Relaxed structures: TiNbSi4

In TiNbSi4, a fraction x of the Ti atoms was replaced by Zr. Every composition used one cell of 12 atoms with 2 of these sites, and the atoms and the lattice relaxed.

ZrTiNb2Si8 (C222), relaxed in PBEsol (Quantum ESPRESSO):
{"group": "C222", "cell": {"a": 8.343, "b": 8.669, "c": 4.858}, "sites": [["Nb", "4k", 0.25, 0.25, 0.7479], ["Si", "4e", 0.1592, 0, 0], ["Si", "4f", 0.1523, 0.5, 0.5], ["Si", "8l", 0.0905, 0.2553, 0.2437], ["Ti", "2b", 0, 0.5, 0], ["Zr", "2d", 0, 0, 0.5]]}

ZrNbSi4 (F222), relaxed in r2SCAN (VASP):
{"group": "F222", "cell": {"a": 4.963, "b": 8.537, "c": 8.78}, "sites": [["Nb", "4d", 0.25, 0.25, 0.75], ["Si", "8f", 0, 0.1517, 0], ["Si", "8i", 0.25, 0.0964, 0.25], ["Zr", "4b", 0, 0, 0.5]]}
